Mg3Cd2ZnSe6 (P1)

Mg3Cd2ZnSe6 was derived from Mg3Cd2ZnSe6 (Cm; itself made from CdSe by substitution) by rearranging the Zn and Cd atoms into a pattern of space group P1.

Method
We optimised the atoms and lattice with plane-wave PBEsol in VASP. We then ran the hybrid HSE06@PBE (GPAW) on the result.

Computing times, on virtual CPUs of a shared server
Method | k-points | One run
PBEsol (VASP) | 3×3×2 | not given
GLLB-SC (GPAW) | 3×3×2 | 1.8 min on 6 CPUs
HSE06@PBE (GPAW) | 2×2×1 | 3.3 min on 6 CPUs
One run is the wall time to compute the 24-atom cell from scratch, at fixed geometry with those k-points, plus any analysis of its bands, orbitals and charges, which differs between methods.

Structure
The crystal is triclinic (P1). Its primitive cell in POSCAR format:
Mg3Cd2ZnSe6
1.0
-7.744 2.1115 -0.0044
-0.0064 8.422 0.0026
2.6325 -4.216 -9.6249
Mg Cd Se Zn
6 4 12 2
Direct
0.447 0.1111 0.445
0.4463 0.6148 0.4525
0.1089 0.7771 0.1118
0.1106 0.2766 0.1056
0.8954 0.7215 0.3876
0.8893 0.224 0.3946
0.5532 0.887 0.0515
0.5556 0.3902 0.0595
0.2224 0.5524 0.7218
0.777 0.9453 0.7734
0.2976 0.0162 0.1812
0.2999 0.5188 0.1889
0.8626 0.9075 0.2399
0.8707 0.4005 0.2421
0.9746 0.1886 0.8402
0.9631 0.6719 0.8485
0.509 0.071 0.892
0.5433 0.5587 0.8963
0.6378 0.8425 0.5039
0.6406 0.3516 0.5236
0.1964 0.2232 0.571
0.1938 0.7529 0.5767
0.2162 0.0598 0.7209
0.782 0.4402 0.7749

Properties
Property | PBEsol | HSE06@PBE
Band gap (eV) | 1.46 | 2.47
Formation energy (eV/atom) | −0.900 | n/a
Volume per atom (Å³) | 26.15 | n/a

In PBEsol the gap is direct in this ordered cell; the valence edge is mainly Se p; the conduction edge is mainly Se s and Cd s.

Stability
At 0 K, the machine-learned potential SevenNet-0+D3(BJ) finds no imaginary vibration at the zone centre.